MoGeSi (P4/mmm)

MoGeSi was modelled from WGeSi (P4/mmm; itself made from WSi2 by substitution) by replacing W by Mo.

Structure relaxed by PBEsol in the program GPAW. Relaxed separately: the machine-learned potential SevenNet-l3i5.

Computing times, on virtual CPUs of a shared server
Method | k-points | One run
PBEsol (GPAW) | 12×12×5 | 1.8 min on 2 CPUs
r2SCAN (VASP) | 12×12×5 | not given
SevenNet-l3i5 | n/a | under 1 s on 1 CPU
One run is the wall time to compute the 6-atom cell from scratch, at fixed geometry with those k-points, plus any analysis of its bands, orbitals and charges, which differs between methods.

The density of states is a broadened average over interpolated bands, and can be 20% or more from the value at the Fermi level itself.

The crystal is tetragonal (P4/mmm). Its primitive cell in extended XYZ format, in Å:
6
Lattice="3.2463 0 0 0 3.2463 0 0 0 8.009" pbc="T T T"
Si 0 0 2.725
Si 0 0 5.284
Ge 1.623 1.623 6.673
Ge 1.623 1.623 1.336
Mo 0 0 0
Mo 1.623 1.623 4.004

Formation energy (eV/atom): PBEsol gives −0.405, SevenNet-l3i5 gives −0.284
Volume per atom (Å³): PBEsol gives 14.07, SevenNet-l3i5 gives 14.61
Bulk modulus (GPa): SevenNet-l3i5 gives 202
Density of states at E_F (states/eV per atom): PBEsol gives 0.15

It has no band gap in PBEsol, and the states at the Fermi level are mainly Mo d.

At 0 K, SevenNet-l3i5 finds no imaginary vibration in a supercell of 24 atoms.